Relaxed structures: BN

In BN, a fraction x of the B atoms was replaced by Al. Every composition used one cell of 8 atoms with 4 of these sites, and the atoms and the lattice relaxed.

AlB3N4 (P-43m), relaxed in TPSS (VASP):
{"group": "P-43m", "cell": {"a": 3.837}, "sites": [["Al", "1a", 0, 0, 0], ["B", "3c", 0, 0.5, 0.5], ["N", "4e", 0.2681, 0.2681, 0.2681]]}

AlB3N4 (P-43m), relaxed in LDA (CP2K):
{"group": "P-43m", "cell": {"a": 3.787}, "sites": [["Al", "1a", 0, 0, 0], ["B", "3c", 0, 0.5, 0.5], ["N", "4e", 0.2681, 0.2681, 0.2681]]}

AlBN2 (P-4m2), relaxed in TPSS (VASP):
{"group": "P-4m2", "cell": {"a": 2.809, "c": 4.136}, "sites": [["Al", "1a", 0, 0, 0], ["B", "1c", 0.5, 0.5, 0.5], ["N", "2g", 0, 0.5, 0.7107]]}

Al3BN4 (P-43m), relaxed in TPSS (VASP):
{"group": "P-43m", "cell": {"a": 4.209}, "sites": [["Al", "3d", 0, 0, 0.5], ["B", "1b", 0.5, 0.5, 0.5], ["N", "4e", 0.2722, 0.2722, 0.7278]]}

AlN (F-43m), relaxed in TPSS (VASP):
{"group": "F-43m", "cell": {"a": 4.387}, "sites": [["Al", "4a", 0, 0, 0], ["N", "4c", 0.25, 0.25, 0.25]]}
